Relaxed structures: IrCo2Ni

The amount of Fe in IrCo2Ni was varied, by putting it in place of one Ni atom (next to 6 Co and 6 Ni) in cells of 32 and 16 atoms. In each cell the atoms and the lattice relaxed.

IrCo2Ni (P3m1), spin-polarized, relaxed in PBEsol (VASP):
{"group": "P3m1", "cell": {"a": 2.583, "c": 16.12}, "sites": [["Co", "1a", 0, 0, 0.4408], ["Co", "1c", "2/3", "1/3", 0.0595], ["Co", "1c", "2/3", "1/3", 0.5589], ["Co", "1c", "2/3", "1/3", 0.8206], ["Ir", "1a", 0, 0, 0.6901], ["Ir", "1c", "2/3", "1/3", 0.3113], ["Ni", "1a", 0, 0, 0.1787], ["Ni", "1a", 0, 0, 0.9401]]}

Fe substituting for Ni (next to 6 Co and 6 Ni) in IrCo2Ni (P3m1), 12.5% Fe, spin-polarized, relaxed in PBEsol (VASP):
{"group": "P3m1", "cell": {"a": 5.171, "c": 16.116}, "sites": [["Co", "1a", 0, 0, 0.4409], ["Co", "1b", "1/3", "2/3", 0.06], ["Co", "1b", "1/3", "2/3", 0.5591], ["Co", "1b", "1/3", "2/3", 0.8198], ["Co", "3d", 0.0001, 0.5001, 0.4408], ["Co", "3d", 0.332, 0.166, 0.559], ["Co", "3d", 0.3332, 0.1666, 0.0601], ["Co", "3d", 0.3358, 0.1679, 0.8197], ["Fe", "1a", 0, 0, 0.9395], ["Ir", "1a", 0, 0, 0.6914], ["Ir", "1b", "1/3", "2/3", 0.3119], ["Ir", "3d", 0.0003, 0.5002, 0.6893], ["Ir", "3d", 0.3333, 0.1667, 0.3115], ["Ni", "1a", 0, 0, 0.1787], ["Ni", "3d", 0.0007, 0.5004, 0.1793], ["Ni", "3d", 0.0018, 0.5009, 0.94]]}

Fe substituting for Ni (next to 6 Co and 6 Ni) in IrCo2Ni (P3m1), 25% Fe, spin-polarized, relaxed in PBEsol (VASP):
16
Lattice="2.5839 0 0 -1.292 2.2378 0 0 0 32.2879" pbc="T T T"
Co 1.292 0.746 0.964
Ni 0 0 2.882
Ir 1.292 0.746 5.022
Co 0 0 7.114
Co 1.292 0.746 9.012
Ir 0 0 11.118
Co 1.292 0.746 13.207
Fe 0 0 15.143
Co 1.292 0.746 17.123
Ni 0 0 19.046
Ir 1.292 0.746 21.189
Co 0 0 23.279
Co 1.292 0.746 25.18
Ir 0 0 27.297
Co 1.292 0.746 29.401
Ni 0 0 31.326
